Relaxed structures: Fe2NiB

Biaxial strain was applied to Fe2NiB in the (001) plane. Positive strain is tensile. Indices refer to the conventional cell of the ordered crystal (I-4). The atoms and the rest of the lattice relaxed, so that the only stress is the imposed one.

Fe2NiB (I-4), spin-polarized, relaxed in PBEsol (VASP):
{"group": "I-4", "cell": {"a": 8.402, "c": 4.145}, "sites": [["B", "8g", 0.0345, 0.2923, 0.489], ["Fe", "8g", 0.0235, 0.3605, 0.9908], ["Fe", "8g", 0.0836, 0.8952, 0.7555], ["Ni", "8g", 0.1801, 0.7845, 0.2632]]}

Fe2NiB (I-4), +0.5% biaxial strain in the (001) plane, spin-polarized, relaxed in PBEsol (VASP):
{"group": "I-4", "cell": {"a": 8.444, "c": 4.131}, "sites": [["B", "8g", 0.0356, 0.2923, 0.4891], ["Fe", "8g", 0.0243, 0.361, 0.9908], ["Fe", "8g", 0.0833, 0.8948, 0.7548], ["Ni", "8g", 0.1793, 0.784, 0.262]]}

Fe2NiB (I-4), +1% biaxial strain in the (001) plane, spin-polarized, relaxed in PBEsol (VASP):
{"group": "I-4", "cell": {"a": 8.486, "c": 4.117}, "sites": [["B", "8g", 0.0366, 0.2924, 0.4893], ["Fe", "8g", 0.0249, 0.3615, 0.9908], ["Fe", "8g", 0.0831, 0.8944, 0.7541], ["Ni", "8g", 0.1787, 0.7837, 0.2611]]}

Fe2NiB (I-4), +1.5% biaxial strain in the (001) plane, spin-polarized, relaxed in PBEsol (VASP):
{"group": "I-4", "cell": {"a": 8.528, "c": 4.104}, "sites": [["B", "8g", 0.0379, 0.7925, 0.7393], ["Fe", "8g", 0.0258, 0.862, 0.2407], ["Fe", "8g", 0.0828, 0.3939, 0.0033], ["Ni", "8g", 0.1779, 0.2832, 0.5098]]}

Fe2NiB (I-4), +1.5% biaxial strain in the (001) plane, other dimensions held, spin-polarized, relaxed in PBEsol (VASP):
{"group": "I-4", "cell": {"a": 8.528, "c": 4.145}, "sites": [["B", "8g", 0.0387, 0.2927, 0.4888], ["Fe", "8g", 0.0265, 0.362, 0.9903], ["Fe", "8g", 0.0827, 0.8933, 0.7529], ["Ni", "8g", 0.1773, 0.7833, 0.2597]]}
